Crystal record: CdGe2Cl6 (C2/m)

This crystal was modelled from MgGe2I6 (C2/m) by replacing Mg by Cd, then replacing I by Cl.

Method
The geometry is from r2SCAN+rVV10 (our DFT code, 500 eV cutoff) under symmetry constraints. Single-point runs followed with the hybrid HSE06 (our DFT code). Values from rVV10 (our DFT code) follow a separate relaxation.

Computing times, on virtual CPUs of a shared AMD EPYC server
Method | k-points | One run
r2SCAN+rVV10 (our DFT code) | 7×4×7 | 79 s on 1 CPU
rVV10 (our DFT code) | 7×4×7 | 65 s on 1 CPU
r2SCAN+rVV10+SOC (our DFT code) | 7×4×7 | 73 s on 2 CPUs
SCAN+rVV10 (VASP) | 7×4×7 | not given
HSE06 (our DFT code) | 4×2×4 | 63 s on 1 CPU
DD-RSH-CAM+SOC (our DFT code) | 4×2×4 | 3.6 min on 4 CPUs
One run is the wall time to compute the 9-atom cell from scratch, at fixed geometry with those k-points, plus any analysis of its bands, orbitals and charges, which differs between methods. One run of DD-RSH-CAM+SOC (our DFT code) leaves out the run for its permittivity.

The cell's proportions changed by 23% as it relaxed. A machine-learned potential finds that this structure, once disturbed, distorts and gains at least 7 meV per atom.

Structure
data_CdGe2Cl6
_symmetry_space_group_name_H-M 'C2/m'
_symmetry_Int_Tables_number 12
_cell_length_a 16.033
_cell_length_b 3.854
_cell_length_c 7.3
_cell_angle_alpha 90
_cell_angle_beta 90.24
_cell_angle_gamma 90
loop_
_atom_site_label
_atom_site_fract_x
_atom_site_fract_y
_atom_site_fract_z
Cd1 0 0 0
Ge1 0.6704 0 0.2796
Cl1 0.8431 0 0.0021
Cl2 0.1522 0 0.5056
Cl3 0.5163 0 0.2545

Properties
Method | Band gap (eV) | Formation energy (eV/atom) | Volume per atom (Å³) | Harmonic-mean electron mass (m_e)
r2SCAN+rVV10 | 3.41 | −1.071 | 25.06 | 0.694
HSE06 | 4.09 | n/a | n/a | n/a
rVV10 | 3.02 | −1.098 | 25.50 | 0.732

In r2SCAN+rVV10 the gap is indirect; the valence edge is mainly Cl p and Ge s; the conduction edge is mainly Ge p. Local-orbital LDA in the program SIESTA disagrees on the volume per atom, giving 23.02 Å³. LDA in the program VASP disagrees on the volume per atom, giving 23.22 Å³.

Stability
At 0 K, r2SCAN+rVV10 finds it unstable, with imaginary vibration at the zone centre (down to 71i cm⁻¹), though local-orbital LDA in the program SIESTA finds no imaginary vibration at the zone centre.